Relaxed structures: MnNiGe

Films of MnNiGe with (001) faces were cut to different thicknesses. Each has the bulk's composition, and bare surfaces. The in-plane lattice was held at the bulk's, and all atoms relaxed.

MnNiGe (Pnma), spin-polarized, relaxed in PBEsol:
{"group": "Pnma", "cell": {"a": 5.869, "b": 3.629, "c": 7.0}, "sites": [["Ge", "4c", 0.2496, 0.75, 0.6271], ["Mn", "4c", 0.0352, 0.25, 0.8204], ["Ni", "4c", 0.1427, 0.25, 0.4421]]}

The (001) surface of MnNiGe (Pnma), 3.5 Å film, spin-polarized, relaxed in PBEsol:
6
Lattice="5.869 0 0 0 3.6289 0 0 0 15.5136" pbc="T T F"
Ge 4.22 2.722 6.559
Mn 0.286 0.907 6.787
Ni 2.049 2.722 7.563
Ni 3.82 0.907 7.95
Mn 5.583 2.722 8.727
Ge 1.649 0.907 8.955

The (001) surface of MnNiGe (Pnma), 3.5 Å film, spin-polarized, relaxed in r2SCAN:
6
Lattice="6.1099 0 0 0 3.6654 0 0 0 15.5136" pbc="T T F"
Ge 4.345 2.749 6.594
Mn 0.278 0.916 6.748
Ni 2.157 2.749 7.579
Ni 3.953 0.916 7.935
Mn 5.832 2.749 8.766
Ge 1.764 0.916 8.92

The (001) surface of MnNiGe (Pnma), 7.0 Å film, spin-polarized, relaxed in PBEsol:
12
Lattice="5.869 0 0 0 3.6289 0 0 0 19.0138" pbc="T T F"
Ge 4.293 2.722 6.637
Mn 0.181 0.907 6.737
Ni 2.063 2.722 7.412
Ni 3.824 0.907 8.064
Ge 1.573 0.907 8.755
Mn 5.672 2.722 8.912
Mn 2.737 2.722 10.102
Ge 4.508 0.907 10.259
Ni 0.89 0.907 10.949
Ni 4.998 2.722 11.602
Mn 3.115 0.907 12.277
Ge 1.359 2.722 12.377

The (001) surface of MnNiGe (Pnma), 7.0 Å film, spin-polarized, relaxed in r2SCAN:
12
Lattice="6.1099 0 0 0 3.6654 0 0 0 19.0138" pbc="T T F"
Ge 4.389 2.749 6.643
Mn 0.166 0.916 6.656
Ni 2.175 2.749 7.416
Ni 3.999 0.916 8.104
Ge 1.681 0.916 8.691
Mn 5.921 2.749 8.885
Mn 2.866 2.749 10.129
Ge 4.736 0.916 10.323
Ni 0.944 0.916 10.91
Ni 5.23 2.749 11.597
Mn 3.221 0.916 12.358
Ge 1.334 2.749 12.371

The (001) surface of MnNiGe (Pnma), 10.5 Å film, spin-polarized, relaxed in PBEsol:
18
Lattice="5.869 0 0 0 3.6289 0 0 0 22.514" pbc="T T F"
Mn 0.153 0.907 6.717
Ge 4.297 2.722 6.672
Ni 2.054 2.722 7.4
Ni 3.807 0.907 8.098
Ge 1.542 0.907 8.713
Mn 5.627 2.722 8.971
Mn 2.751 2.722 10.046
Ge 4.413 0.907 10.332
Ni 0.835 0.907 10.876
Ni 5.034 2.722 11.638
Ge 1.456 2.722 12.182
Mn 3.118 0.907 12.468
Mn 0.242 0.907 13.543
Ge 4.327 2.722 13.801
Ni 2.062 2.722 14.416
Ni 3.815 0.907 15.114
Ge 1.572 0.907 15.842
Mn 5.716 2.722 15.797

The (001) surface of MnNiGe (Pnma), 10.5 Å film, spin-polarized, relaxed in r2SCAN:
18
Lattice="6.1099 0 0 0 3.6654 0 0 0 22.514" pbc="T T F"
Mn 0.115 0.916 6.629
Ge 4.367 2.749 6.604
Ni 2.156 2.749 7.392
Ni 3.973 0.916 8.098
Ge 1.64 0.916 8.644
Mn 5.867 2.749 8.907
Mn 2.9 2.749 10.045
Ge 4.671 0.916 10.341
Ni 0.888 0.916 10.831
Ni 5.222 2.749 11.683
Ge 1.439 2.749 12.173
Mn 3.21 0.916 12.469
Mn 0.243 0.916 13.607
Ge 4.47 2.749 13.87
Ni 2.137 2.749 14.416
Ni 3.954 0.916 15.122
Ge 1.742 0.916 15.91
Mn 5.995 2.749 15.885

The (001) surface of MnNiGe (Pnma), 14.0 Å film, spin-polarized, relaxed in PBEsol:
24
Lattice="5.869 0 0 0 3.6289 0 0 0 26.0142" pbc="T T F"
Mn 0.158 0.907 6.72
Ge 4.309 2.722 6.678
Ni 2.062 2.722 7.397
Ni 3.816 0.907 8.104
Ge 1.55 0.907 8.711
Mn 5.638 2.722 8.979
Mn 2.763 2.722 10.032
Ge 4.419 0.907 10.338
Ni 0.839 0.907 10.873
Ni 5.037 2.722 11.656
Ge 1.471 2.722 12.154
Mn 3.153 0.907 12.499
Mn 0.218 0.907 13.515
Ge 4.405 2.722 13.861
Ni 2.103 2.722 14.358
Ni 3.774 0.907 15.141
Ge 1.484 0.907 15.676
Mn 5.698 2.722 15.982
Mn 2.703 2.722 17.036
Ge 4.484 0.907 17.303
Ni 0.882 0.907 17.911
Ni 4.997 2.722 18.618
Mn 3.093 0.907 19.294
Ge 1.374 2.722 19.336

The (001) surface of MnNiGe (Pnma), 14.0 Å film, spin-polarized, relaxed in r2SCAN:
24
Lattice="6.1099 0 0 0 3.6654 0 0 0 26.0142" pbc="T T F"
Mn 0.129 0.916 6.615
Ge 4.39 2.749 6.583
Ni 2.179 2.749 7.382
Ni 3.987 0.916 8.082
Ge 1.648 0.916 8.629
Mn 5.871 2.749 8.896
Mn 2.915 2.749 10.025
Ge 4.675 0.916 10.329
Ni 0.893 0.916 10.817
Ni 5.246 2.749 11.667
Ge 1.47 2.749 12.138
Mn 3.258 0.916 12.485
Mn 0.203 0.916 13.529
Ge 4.525 2.749 13.876
Ni 2.191 2.749 14.348
Ni 3.948 0.916 15.197
Ge 1.62 0.916 15.686
Mn 5.97 2.749 15.989
Mn 2.816 2.749 17.119
Ge 4.702 0.916 17.385
Ni 0.932 0.916 17.932
Ni 5.234 2.749 18.633
Mn 3.184 0.916 19.399
Ge 1.335 2.749 19.431
